Computed properties of Ta6PtSn (Pm-3)

The starting structure is a calculated one from the Open Quantum Materials Database.

How was it computed?
Our DFT code relaxed the cell in r2SCAN, with our DFT code's soft PAW datasets, plane waves to 500 eV, Gaussian smearing of 0.1 eV. That geometry also served for the hybrid HSE06 (our DFT code). A copy was also relaxed with PBEsol (our DFT code) and the machine-learned potential SevenNet-0.

Computing times, on virtual CPUs of a shared AMD EPYC server
Method | k-points | One run
r2SCAN (our DFT code) | 8×8×8 | 62 s on 1 CPU
r2SCAN (VASP) | 8×8×8 | not given
PBEsol (our DFT code) | 8×8×8 | 41 s on 1 CPU
MS-PBEl (VASP) | 8×8×8 | not given
TPSS (VASP) | 8×8×8 | not given
HSE06 (our DFT code) | 7×7×7 | 47 s on 8 CPUs
SevenNet-0 | n/a | under 1 s on 1 CPU
One run is the wall time to compute the 8-atom cell from scratch, at fixed geometry with those k-points, plus any analysis of its bands, orbitals and charges, which differs between methods.

HSE06 tends to make a metal's bands too wide and its moments too large, so a GGA is often nearer to measurement. The density of states is a broadened average over interpolated bands, and can be 20% or more from the value at the Fermi level itself. The k-mesh alone can make changes of about 3% in the density of states, so its trend here is hardly resolved. A review of the runs doubts the density of states, as the average over energy may be far from the value at the Fermi level itself, and can even change the other way.

Where are the atoms?
The crystal is cubic (Pm-3). Its primitive cell in POSCAR format:
Ta6PtSn
1.0
5.2293 0 0
0 5.2293 0
0 0 5.2293
Sn Ta Pt
1 6 1
Direct
0.5 0.5 0.5
0.2462 0 0.5
0.7538 0 0.5
0.5 0.2462 0
0.5 0.7538 0
0 0.5 0.2462
0 0.5 0.7538
0 0 0

What does the calculation predict?
Property | r2SCAN | HSE06 | PBEsol | SevenNet-0
Formation energy (eV/atom) | −0.214 | n/a | −0.209 | −0.225
Volume per atom (Å³) | 17.87 | n/a | 17.56 | 18.32
Bulk modulus (GPa) | n/a | n/a | 216 | 205
Density of states at E_F (states/eV per atom) | 1.31 | 1.00 | 1.38 | n/a
Highest phonon at Γ (cm⁻¹) | n/a | n/a | 209 | 175

It has no band gap in r2SCAN, and the states at the Fermi level are mainly Ta d. It has none in HSE06 either.

What is known of its stability?
At 0 K, PBEsol finds an imaginary vibration in a supercell of 64 atoms, which may only come from too few k-points.